Relaxed structures: NiMoO4

A uniaxial stress strained NiMoO4 along [010]. Positive strain is tensile. The atoms and the rest of the lattice relaxed, so that the only stress is the imposed one.

NiMoO4 (P2/c), -0.8% uniaxial strain along [010], spin-polarized, relaxed in HSE06 (VASP):
{"group": "P2/c", "cell": {"a": 4.621, "b": 5.64, "c": 4.865, "beta": 90.62}, "sites": [["Mo", "2f", 0.5, 0.314, 0.25], ["Ni", "2e", 0, 0.1625, 0.75], ["O", "4g", 0.2436, 0.1232, 0.4035], ["O", "4g", 0.2826, 0.3916, 0.9355]]}

NiMoO4 (P2/c), -0.8% uniaxial strain along [010], spin-polarized, relaxed in PBEsol (VASP):
{"group": "P2/c", "cell": {"a": 4.525, "b": 5.567, "c": 4.867, "beta": 90.57}, "sites": [["Mo", "2f", 0.5, 0.3181, 0.25], ["Ni", "2e", 0, 0.1543, 0.75], ["O", "4g", 0.2369, 0.1192, 0.4098], ["O", "4g", 0.2753, 0.3887, 0.9282]]}

NiMoO4 (P2/c), -0.8% uniaxial strain along [010], spin-polarized, relaxed in r2SCAN (VASP):
{"group": "P2/c", "cell": {"a": 4.587, "b": 5.623, "c": 4.874, "beta": 90.75}, "sites": [["Mo", "2f", 0.5, 0.3137, 0.25], ["Ni", "2e", 0, 0.1592, 0.75], ["O", "4g", 0.2402, 0.12, 0.4076], ["O", "4g", 0.2783, 0.3905, 0.9322]]}

NiMoO4 (P2/c), +0.8% uniaxial strain along [010], spin-polarized, relaxed in HSE06 (VASP):
{"group": "P2/c", "cell": {"a": 4.592, "b": 5.731, "c": 4.848, "beta": 90.78}, "sites": [["Mo", "2f", 0.5, 0.3144, 0.25], ["Ni", "2e", 0, 0.1623, 0.75], ["O", "4g", 0.2441, 0.1247, 0.4036], ["O", "4g", 0.2815, 0.3924, 0.9351]]}

NiMoO4 (P2/c), +0.8% uniaxial strain along [010], spin-polarized, relaxed in PBEsol (VASP):
{"group": "P2/c", "cell": {"a": 4.492, "b": 5.657, "c": 4.849, "beta": 90.77}, "sites": [["Mo", "2f", 0.5, 0.3182, 0.25], ["Ni", "2e", 0, 0.1539, 0.75], ["O", "4g", 0.2377, 0.1202, 0.4096], ["O", "4g", 0.2741, 0.39, 0.9276]]}

NiMoO4 (P2/c), +0.8% uniaxial strain along [010], spin-polarized, relaxed in r2SCAN (VASP):
{"group": "P2/c", "cell": {"a": 4.557, "b": 5.713, "c": 4.856, "beta": 90.93}, "sites": [["Mo", "2f", 0.5, 0.3141, 0.25], ["Ni", "2e", 0, 0.1587, 0.75], ["O", "4g", 0.2409, 0.1213, 0.4075], ["O", "4g", 0.2771, 0.3914, 0.9318]]}

NiMoO4 (P2/c), +1.6% uniaxial strain along [010], spin-polarized, relaxed in HSE06 (VASP):
{"group": "P2/c", "cell": {"a": 4.579, "b": 5.777, "c": 4.839, "beta": 90.85}, "sites": [["Mo", "2f", 0.5, 0.3146, 0.25], ["Ni", "2e", 0, 0.1622, 0.75], ["O", "4g", 0.2444, 0.1255, 0.4038], ["O", "4g", 0.2809, 0.3928, 0.9349]]}

NiMoO4 (P2/c), +1.6% uniaxial strain along [010], spin-polarized, relaxed in PBEsol (VASP):
{"group": "P2/c", "cell": {"a": 4.477, "b": 5.701, "c": 4.84, "beta": 90.87}, "sites": [["Mo", "2f", 0.5, 0.3182, 0.25], ["Ni", "2e", 0, 0.1537, 0.75], ["O", "4g", 0.2381, 0.1208, 0.4096], ["O", "4g", 0.2735, 0.3906, 0.9274]]}

NiMoO4 (P2/c), +1.6% uniaxial strain along [010], spin-polarized, relaxed in r2SCAN (VASP):
{"group": "P2/c", "cell": {"a": 4.542, "b": 5.759, "c": 4.848, "beta": 91.02}, "sites": [["Mo", "2f", 0.5, 0.3142, 0.25], ["Ni", "2e", 0, 0.1584, 0.75], ["O", "4g", 0.2412, 0.122, 0.4075], ["O", "4g", 0.2766, 0.3917, 0.9316]]}

NiMoO4 (P2/c), +1.6% uniaxial strain along [010], other dimensions held, spin-polarized, relaxed in HSE06 (VASP):
{"group": "P2/c", "cell": {"a": 4.606, "b": 5.777, "c": 4.857, "beta": 90.71}, "sites": [["Mo", "2f", 0.5, 0.3146, 0.25], ["Ni", "2e", 0, 0.1626, 0.75], ["O", "4g", 0.2445, 0.126, 0.4032], ["O", "4g", 0.2824, 0.3922, 0.9357]]}

NiMoO4 (P2/c), +1.6% uniaxial strain along [010], other dimensions held, spin-polarized, relaxed in PBEsol (VASP):
{"group": "P2/c", "cell": {"a": 4.508, "b": 5.701, "c": 4.858, "beta": 90.66}, "sites": [["Mo", "2f", 0.5, 0.3181, 0.25], ["Ni", "2e", 0, 0.1539, 0.75], ["O", "4g", 0.2379, 0.1214, 0.4089], ["O", "4g", 0.2753, 0.3898, 0.9283]]}

NiMoO4 (P2/c), +1.6% uniaxial strain along [010], other dimensions held, spin-polarized, relaxed in r2SCAN (VASP):
{"group": "P2/c", "cell": {"a": 4.572, "b": 5.759, "c": 4.865, "beta": 90.84}, "sites": [["Mo", "2f", 0.5, 0.3141, 0.25], ["Ni", "2e", 0, 0.1587, 0.75], ["O", "4g", 0.2412, 0.1225, 0.4069], ["O", "4g", 0.2782, 0.391, 0.9324]]}
